Relaxed structures: HfTiN2

One point defect at a time was put into HfTiN2: Ti vacancy (site 1 of 2); Ti vacancy (site 2 of 2); Hf vacancy (site 2 of 2). The perfect cell has 24 atoms. Its lattice was held, and the atoms relaxed.

HfTiN2 (P2/m), relaxed in PBE (VASP):
{"group": "P2/m", "cell": {"a": 4.412, "b": 4.417, "c": 6.979, "beta": 108.43}, "sites": [["Hf", "1e", 0.5, 0.5, 0], ["Hf", "2m", 0.3334, 0, 0.6668], ["N", "1b", 0, 0.5, 0], ["N", "1d", 0.5, 0, 0], ["N", "2m", 0.1653, 0, 0.3306], ["N", "2n", 0.3325, 0.5, 0.665], ["Ti", "1a", 0, 0, 0], ["Ti", "2n", 0.1686, 0.5, 0.337]]}

A neutral Ti vacancy (site 1 of 2) in HfTiN2 (P2/m), 24-atom cell, relaxed in PBE (VASP):
23
Lattice="4.4118 0 4.4172 -4.4118 0 4.4172 2.2059 -6.6214 0" pbc="T T T"
Ti 0.002 -0.045 0.022
N -0.005 -4.398 2.209
Ti 2.215 -4.374 2.209
N 2.117 -2.262 2.209
Ti -0.001 -2.187 2.209
N 0.004 -0.002 2.209
N -0.001 -2.19 4.321
N 0.002 -6.611 4.419
N 4.414 -6.611 4.416
N -2.207 -4.439 4.419
N 2.204 -4.439 4.415
Hf 4.409 -4.369 4.375
Hf -2.208 -2.214 4.41
Hf 2.204 -2.214 4.425
Ti 0.002 -0.045 4.395
Hf -0.002 -4.369 4.459
N 4.41 -2.19 4.513
N 2.213 -6.488 6.626
N -0.002 -4.497 6.626
Ti 2.189 -4.344 6.626
N 2.293 -2.209 6.626
Hf -2.142 -0.08 6.626
Hf 2.156 -0.033 6.626

A neutral Ti vacancy (site 2 of 2) in HfTiN2 (P2/m), 24-atom cell, relaxed in PBE (VASP):
{"group": "C2/m", "cell": {"a": 8.824, "b": 8.834, "c": 6.979, "beta": 108.43}, "sites": [["Hf", "4e", 0.25, 0.25, 0], ["Hf", "4i", 0.1625, 0, 0.6762], ["Hf", "4i", 0.173, 0.5, 0.6691], ["N", "4g", 0, 0.2582, 0], ["N", "4i", 0.0832, 0.5, 0.3309], ["N", "4i", 0.0869, 0, 0.3455], ["N", "4i", 0.2374, 0.5, 0.996], ["N", "8j", 0.1655, 0.2501, 0.6624], ["Ti", "2b", 0, 0.5, 0], ["Ti", "8j", 0.08, 0.2514, 0.3186]]}

A neutral Hf vacancy (site 2 of 2) in HfTiN2 (P2/m), 24-atom cell, relaxed in PBE (VASP):
{"group": "C2/m", "cell": {"a": 8.824, "b": 8.834, "c": 6.979, "beta": 108.43}, "sites": [["Hf", "2b", 0, 0.5, 0], ["Hf", "8j", 0.0814, 0.2417, 0.3246], ["N", "4g", 0, 0.2558, 0], ["N", "4i", 0.0832, 0.5, 0.3335], ["N", "4i", 0.089, 0, 0.3519], ["N", "4i", 0.2473, 0.5, 0.9969], ["N", "8j", 0.1667, 0.2504, 0.6677], ["Ti", "4e", 0.25, 0.25, 0], ["Ti", "4i", 0.1675, 0, 0.6882], ["Ti", "4i", 0.1751, 0.5, 0.6858]]}
